Computed properties of Ga2Al3B3As8 (P-6m2)

This crystal was built from Ga2Al3B3N8 (P-6m2; itself made from BN by substitution) by replacing N by As.

How was it computed?
r2SCAN+D3(BJ): meta-GGA DFT (VASP), gave the structure
rev-vdW-DF2: plane-wave DFT (VASP), relaxed for itself
MACE-MPA-0+D3(BJ): machine-learned potential, relaxed for itself

Computing times, on virtual CPUs of a shared Intel Xeon server
Method | k-points | One run
r2SCAN+D3(BJ) (VASP) | 8×8×1 | not given
rev-vdW-DF2 (VASP) | 8×8×1 | not given
r2SCAN (GPAW) | 8×8×1 | 34 min on 8 CPUs
v2-sregTM (VASP) | 8×8×1 | not given
HSE06+D3(BJ) (VASP) | 5×5×1 | not given
HSEsol (VASP) | 5×5×1 | not given
MACE-MPA-0+D3(BJ) | n/a | under 1 s on 1 CPU
One run is the wall time to compute the 16-atom cell from scratch, at fixed geometry with those k-points, plus any analysis of its bands, orbitals and charges, which differs between methods.

A machine-learned potential finds that this structure, once disturbed, distorts and gains at least 294 meV per atom. Optical values are for the mean permittivity over polarisations, from direct transitions, broadened by 0.1 eV or more, and lack excitons, local fields and phonons. They have a k-mesh of their own (12×12×2), which can leave them a few per cent off. Free electrons have Gaussian fillings of 0.2 eV here, and an assumed damping of 0.1 eV. In tests on known metals, the reflectance of orange or red light was typically 5 points off, but up to 30 in coloured ones such as copper and gold. In tests on known crystals, the index and extinction at 193 nm were typically 0.1 off, and at times 0.6.

Where are the atoms?
Hexagonal, P-6m2 (No. 187), with a = 3.683 Å, c = 29.705 Å
B 1b (0, 0, 1/2), 2g (0, 0, 0.3769)
As 2i (2/3, 1/3, 0.1089), 1c (1/3, 2/3, 0), 2h (1/3, 2/3, 0.2657), 2i (2/3, 1/3, 0.3749), 1d (1/3, 2/3, 1/2)
Al 1a (0, 0, 0), 2g (0, 0, 0.1441)
Ga 2g (0, 0, 0.2312)

What does the calculation predict?
Property | r2SCAN+D3(BJ) | rev-vdW-DF2 | MACE-MPA-0+D3(BJ)
Formation energy (eV/atom) | 0.359 | 0.401 | 0.413
Volume per atom (Å³) | 21.81 | 21.55 | 20.49
Reflectance at 589 nm (%) | 28.1 | 35.5 | n/a
Refractive index at 589 nm | 2.17 | 2.41 | n/a
Extinction coefficient at 193 nm | 2.26 | 2.25 | n/a

It has no band gap in r2SCAN+D3(BJ).

What is known of its stability?
At 0 K, MACE-MPA-0+D3(BJ) finds it unstable, with imaginary vibration at the zone centre (down to 233i cm⁻¹). In r2SCAN+D3(BJ) it is unstable against its elements.